Crystal record: Ba5Pt2Sn (I4/mcm)

Ba5Pt2Sn was modelled from Sr5Pt2Sn (I4/mcm) by replacing Sr by Ba.

Method
r2SCAN: meta-GGA DFT (our DFT code), gave the structure
PBEsol: plane-wave DFT (our DFT code), relaxed for itself
SevenNet-l3i5: machine-learned potential, relaxed for itself

Computing times, on virtual CPUs of a shared AMD EPYC server
Method | k-points | One run
r2SCAN (our DFT code) | 6×6×6 | 2.4 min on 2 CPUs
PBEsol (our DFT code) | 6×6×6 | 85 s on 2 CPUs
r2SCAN (our DFT code, second run) | 6×6×6 | 2.3 min on 2 CPUs
OFR2 (VASP) | 6×6×6 | not given
HSE06 (our DFT code) | 6×6×6 | 79 s on 16 CPUs
SevenNet-l3i5 | n/a | under 1 s on 1 CPU
One run is the wall time to compute the 16-atom cell from scratch, at fixed geometry with those k-points, plus any analysis of its bands, orbitals and charges, which differs between methods.

Structure
The crystal is tetragonal (I4/mcm). Its primitive cell in fractional coordinates:
a, b, c = 10.055, 10.055, 10.055 Å; α, β, γ = 129.31°, 129.31°, 74.51°
Ba 0 0 0
Ba 0.5 0.5 0
Ba 0.8073 0.3073 0.8474
Ba 0.1927 0.6927 0.1526
Ba 0.3073 0.4599 0.5
Ba 0.6927 0.5401 0.5
Ba 0.4599 0.9599 0.1526
Ba 0.5401 0.0401 0.8474
Ba 0.9599 0.8073 0.5
Ba 0.0401 0.1927 0.5
Sn 0.25 0.25 0
Sn 0.75 0.75 0
Pt 0.8808 0.3808 0.2617
Pt 0.1192 0.6192 0.7383
Pt 0.3808 0.1192 0.5
Pt 0.6192 0.8808 0.5

Properties
Property | r2SCAN | PBEsol | SevenNet-l3i5
Formation energy (eV/atom) | −0.761 | −0.655 | −0.751
Volume per atom (Å³) | 37.07 | 35.03 | 38.21
Bulk modulus (GPa) | 29 | 30 | 29
Shear modulus (GPa) | 11 | 12 | 11
Debye temperature from elasticity (K) | 130 | 132 | 128
Highest TO phonon at Γ (cm⁻¹) | n/a | 109 | 99

It has no band gap in r2SCAN. It has none in HSE06 either.

Stability
At 0 K, PBEsol finds no imaginary vibration at the zone centre.